Relaxed structures: BaRh2GaAs

Films of BaRh2GaAs with (100) faces were cut to different thicknesses. Each has the bulk's composition, and bare surfaces. Indices refer to the conventional cell of the ordered crystal (I4mm). The in-plane lattice was held at the bulk's, and all atoms relaxed.

BaRh2GaAs (I4mm), relaxed in PBEsol:
{"group": "I4mm", "cell": {"a": 4.177, "c": 11.707}, "sites": [["As", "2a", 0, 0, 0.3622], ["Ba", "2a", 0, 0, 0.9996], ["Ga", "2a", 0, 0, 0.6483], ["Rh", "4b", 0, 0.5, 0.2587]]}

The (100) surface of BaRh2GaAs (I4mm), 4.2 Å film, relaxed in r2SCAN:
10
Lattice="12.1006 0 0 0 4.201 0 0 0 15.0885" pbc="T T F"
Ga 2.786 2.101 5.431
Rh 3.468 0 6.263
As 9.489 2.101 6.432
Rh 8.745 0 7.199
Ba 6.094 2.101 7.448
Ba 0.043 0 7.641
Rh 2.695 2.101 7.889
As 3.439 0 8.656
Rh 9.518 2.101 8.825
Ga 8.837 0 9.657

The (100) surface of BaRh2GaAs (I4mm), 4.2 Å film, relaxed in PBEsol:
10
Lattice="11.7069 0 0 0 4.177 0 0 0 15.0885" pbc="T T F"
Ga 2.593 2.089 5.477
Rh 3.326 0 6.309
As 9.273 2.089 6.385
Rh 8.483 0 7.142
Ba 5.914 2.089 7.362
Ba 0.06 0 7.726
Rh 2.629 2.089 7.946
As 3.419 0 8.703
Rh 9.179 2.089 8.779
Ga 8.446 0 9.612

The (100) surface of BaRh2GaAs (I4mm), 6.3 Å film, relaxed in r2SCAN:
15
Lattice="12.1006 0 0 0 4.201 0 0 0 17.1769" pbc="T T F"
Ba 6.103 2.101 6.133
As 9.901 2.101 6.411
Ga 2.288 2.101 6.464
Rh 8.894 0 6.646
Rh 3.333 0 6.799
As 4.906 0 8.588
Ga 7.48 0 8.588
Ba 11.918 0 8.588
Rh 3.66 2.101 8.588
Rh 8.8 2.101 8.588
Rh 3.333 0 10.378
Rh 8.894 0 10.531
Ga 2.288 2.101 10.713
As 9.901 2.101 10.766
Ba 6.103 2.101 11.044

The (100) surface of BaRh2GaAs (I4mm), 6.3 Å film, relaxed in PBEsol:
15
Lattice="11.7069 0 0 0 4.177 0 0 0 17.1769" pbc="T T F"
Ba 5.884 2.089 6.195
Ga 2.091 2.089 6.422
As 9.698 2.089 6.416
Rh 8.685 0 6.66
Rh 3.133 0 6.822
As 4.714 0 8.588
Ga 7.261 0 8.588
Ba 11.601 0 8.588
Rh 3.463 2.089 8.588
Rh 8.593 2.089 8.588
Rh 3.133 0 10.355
Rh 8.685 0 10.517
Ga 2.091 2.089 10.755
As 9.698 2.089 10.761
Ba 5.884 2.089 10.982

The (100) surface of BaRh2GaAs (I4mm), 8.4 Å film, relaxed in r2SCAN:
20
Lattice="12.1006 0 0 0 4.201 0 0 0 19.2654" pbc="T T F"
Ga 2.538 2.101 6.301
Ba 6.218 2.101 6.353
As 9.634 2.101 6.378
Rh 3.498 0 6.834
Rh 8.683 0 6.851
Ba 11.942 0 7.876
Rh 3.444 2.101 8.648
Rh 8.945 2.101 8.735
As 4.683 0 8.907
Ga 7.63 0 9.034
Ga 1.58 2.101 10.232
As 10.733 2.101 10.358
Rh 2.895 0 10.531
Rh 9.494 0 10.618
Ba 5.892 2.101 11.389
Rh 2.633 2.101 12.415
Rh 9.548 2.101 12.431
Ba 0.168 0 12.912
As 3.584 0 12.887
Ga 8.588 0 12.965

The (100) surface of BaRh2GaAs (I4mm), 8.4 Å film, relaxed in PBEsol:
20
Lattice="11.7069 0 0 0 4.177 0 0 0 19.2654" pbc="T T F"
Ga 2.429 2.089 6.272
Ba 5.997 2.089 6.343
As 9.368 2.089 6.383
Rh 3.343 0 6.877
Rh 8.403 0 6.852
Ba 11.583 0 7.9
Rh 3.341 2.089 8.669
Rh 8.662 2.089 8.726
As 4.577 0 8.914
Ga 7.325 0 9.021
Ga 1.471 2.089 10.244
As 10.43 2.089 10.351
Rh 2.809 0 10.539
Rh 9.195 0 10.597
Ba 5.729 2.089 11.365
Rh 2.55 2.089 12.413
Rh 9.197 2.089 12.388
Ba 0.144 0 12.922
As 3.515 0 12.882
Ga 8.283 0 12.993
